Relaxed structures: W3MoSe8

In W3MoSe8, one Se atom in 16 (site 1 of 4) was replaced by S, As or Br. All runs used one cell of 24 atoms, in which the atoms and the lattice relaxed.

S substituting for Se (site 1 of 4) in W3MoSe8 (Pmm2), 1 in 16, relaxed in PBE+D3(BJ) (VASP):
24
Lattice="-6.5435 0 0 3.2718 0.0006 5.6671 0 12.748 0.0014" pbc="T T T"
Se -3.274 4.709 0.943
Se 0.003 4.709 0.943
Se -3.273 8.081 0.944
Se 0.001 8.081 0.944
W -3.273 12.743 0.94
W 0.001 12.743 0.94
Se -4.908 1.679 1.89
Se -1.636 1.677 1.892
W -4.908 6.394 1.909
W -1.636 6.393 1.889
Se -4.908 11.06 1.898
Se -1.636 11.064 1.894
Mo 1.636 0 3.784
Se -1.636 4.71 3.782
Se 1.636 4.675 3.778
S 1.636 7.918 3.778
Se -1.636 8.082 3.779
Mo -1.636 12.743 3.786
Se -3.27 1.681 4.722
Se -0.002 1.681 4.722
W -3.289 6.394 4.712
W 0.017 6.394 4.712
Se -3.276 11.059 4.72
Se 0.004 11.059 4.72

As substituting for Se (site 1 of 4) in W3MoSe8 (Pmm2), 1 in 16, relaxed in PBE+D3(BJ) (VASP):
24
Lattice="-6.579 0 0 3.2895 -0.001 5.698 0 12.5941 -0.0023" pbc="T T T"
Se -3.293 7.999 0.947
Se 0.004 7.999 0.947
W -3.292 12.556 0.94
W 0.002 12.556 0.94
Se -3.281 4.651 0.954
Se -0.008 4.651 0.954
Se -4.934 1.646 1.898
Se -1.645 1.639 1.901
W -4.934 6.336 1.908
W -1.645 6.337 1.899
Se -4.934 10.887 1.909
Se -1.645 10.891 1.897
Se -1.645 4.65 3.789
Se 1.645 4.647 3.798
Se -1.645 7.998 3.803
As 1.645 8.014 3.799
Mo -1.645 12.554 3.803
Mo 1.645 12.565 3.8
Se -3.287 1.646 4.747
Se -0.003 1.646 4.747
W -3.296 6.335 4.744
W 0.007 6.335 4.744
Se -3.3 10.884 4.737
Se 0.011 10.884 4.737

Br substituting for Se (site 1 of 4) in W3MoSe8 (Pmm2), 1 in 16, spin-polarized, relaxed in PBE+D3(BJ) (VASP):
24
Lattice="-6.5453 0 0 3.2726 -0.0001 5.6685 0 12.7864 -0.0001" pbc="T T T"
W -3.271 0.003 0.94
W -0.002 0.003 0.94
Se -3.283 4.681 0.938
Se 0.01 4.681 0.938
Se -3.269 8.083 0.946
Se -0.004 8.083 0.946
Se -4.909 1.686 1.892
Se -1.636 1.688 1.892
W -4.909 6.377 1.876
W -1.636 6.382 1.889
Se -4.909 11.106 1.89
Se -1.636 11.103 1.892
Mo -1.636 0.003 3.783
Mo 1.636 0.001 3.785
Se -1.636 4.681 3.79
Se 1.636 4.698 3.779
Se -1.636 8.084 3.774
Br 1.636 8.181 3.78
Se -3.273 1.689 4.722
Se 0 1.689 4.722
W -3.26 6.378 4.73
W -0.013 6.378 4.73
Se -3.271 11.102 4.723
Se -0.001 11.102 4.723
